Nb6CdIn (Pm-3)

Nb6CdIn was modelled from Nb3In (Pm-3n) by replacing 50% of the In by Cd in an ordered pattern.

We optimised the atoms and lattice with plane-wave PBEsol in VASP, keeping the symmetry. For comparison we relaxed it with the machine-learned potential MACE-MPA-0, TPSS (VASP) and LDA (GPAW).

Computing times, on virtual CPUs of a shared server
Method | k-points | One run
PBEsol (VASP) | 7×7×7 | not given
LDA (GPAW) | 7×7×7 | 2.1 min on 2 CPUs
TPSS (VASP) | 7×7×7 | not given
MACE-MPA-0 | n/a | under 1 s on 1 CPU
One run is the wall time to compute the 8-atom cell from scratch, at fixed geometry with those k-points, plus any analysis of its bands, orbitals and charges, which differs between methods.

A machine-learned potential finds that this structure, once disturbed, distorts and gains at least 5 meV per atom. The density of states is a broadened average over interpolated bands, and can be 20% or more from the value at the Fermi level itself. PBEsol: This metal's shear constants change too much with the k-mesh or smearing to give.

The crystal is cubic (Pm-3). Its primitive cell in extended XYZ format, in Å:
8
Lattice="5.2463 0 0 0 5.2463 0 0 0 5.2463" pbc="T T T"
Nb 0 3.94 2.623
Nb 0 1.306 2.623
Nb 3.94 2.623 0
Nb 1.306 2.623 0
Nb 2.623 0 3.94
Nb 2.623 0 1.306
Cd 0 0 0
In 2.623 2.623 2.623

Property | Method and value
Formation energy (eV/atom) | PBEsol gives 0.083, MACE-MPA-0 gives 0.082, TPSS gives 0.089, LDA gives 0.054
Volume per atom (Å³) | PBEsol gives 18.05, MACE-MPA-0 gives 18.76, TPSS gives 18.63, LDA gives 17.54
Bulk modulus (GPa) | PBEsol gives 168, MACE-MPA-0 gives 117
Density of states within 0.4 eV of E_F (states/eV per atom) | PBEsol gives 1.34, TPSS gives 1.35, LDA gives 1.31

It has no band gap in PBEsol, and the states at the Fermi level are mainly Nb d.

At 0 K, MACE-MPA-0 finds no imaginary vibration in a supercell of 64 atoms. In PBEsol it is unstable against its elements.